ScCu4Zn (F-43m)

This crystal was built from ScCu4Al (F-43m) by replacing Al by Zn.

The geometry is from r2SCAN (our DFT code, 500 eV cutoff) under symmetry constraints. Values from the hybrid HSE06 (our DFT code), PBEsol (our DFT code) and the machine-learned potential PET-OMat-S follow a separate relaxation.

Computing times, on virtual CPUs of a shared AMD EPYC server
Method | k-points | One run
r2SCAN (our DFT code) | 10×10×10 | 39 s on 1 CPU
r2SCAN (VASP) | 10×10×10 | not given
PBEsol (our DFT code) | 10×10×10 | 31 s on 1 CPU
SCAN+rVV10 (VASP) | 10×10×10 | not given
r2SCAN+rVV10 (our DFT code) | 10×10×10 | 23 s on 1 CPU
HSE06 (our DFT code) | 10×10×10 | 45 s on 12 CPUs
PET-OMat-S | n/a | under 1 s on 1 CPU
One run is the wall time to compute the 6-atom cell from scratch, at fixed geometry with those k-points, plus any analysis of its bands, orbitals and charges, which differs between methods.

HSE06 tends to make a metal's bands too wide and its moments too large, so a GGA is often nearer to measurement. The density of states is a broadened average over interpolated bands, and can be 20% or more from the value at the Fermi level itself.

data_ScCu4Zn
_symmetry_space_group_name_H-M 'F-43m'
_symmetry_Int_Tables_number 216
_cell_length_a 6.869
_cell_length_b 6.869
_cell_length_c 6.869
_cell_angle_alpha 90
_cell_angle_beta 90
_cell_angle_gamma 90
loop_
_atom_site_label
_atom_site_fract_x
_atom_site_fract_y
_atom_site_fract_z
Zn1 0.25 0.25 0.25
Sc1 0 0 0
Cu1 0.1244 0.1244 0.6244

At 0 K, r2SCAN finds no imaginary vibration at the zone centre.

Formation energy (eV/atom): r2SCAN gives −0.236, HSE06 gives −0.221, PBEsol gives −0.231, PET-OMat-S gives −0.222
Volume per atom (Å³): r2SCAN gives 13.51, HSE06 gives 14.01, PBEsol gives 13.30, PET-OMat-S gives 13.85
Bulk modulus (GPa): HSE06 gives 111, PBEsol gives 133, PET-OMat-S gives 111
Density of states at E_F (states/eV per atom): r2SCAN gives 0.47, HSE06 gives 0.37, PBEsol gives 0.51
Shear modulus (GPa): HSE06 gives 49, PBEsol gives 58, PET-OMat-S gives 50
Debye temperature from elasticity (K): HSE06 gives 360, PBEsol gives 388, PET-OMat-S gives 365
Highest phonon at Γ (cm⁻¹): r2SCAN gives 339, HSE06 gives 318, PBEsol gives 348, PET-OMat-S gives 331

It has no band gap in r2SCAN. It has none in HSE06 either.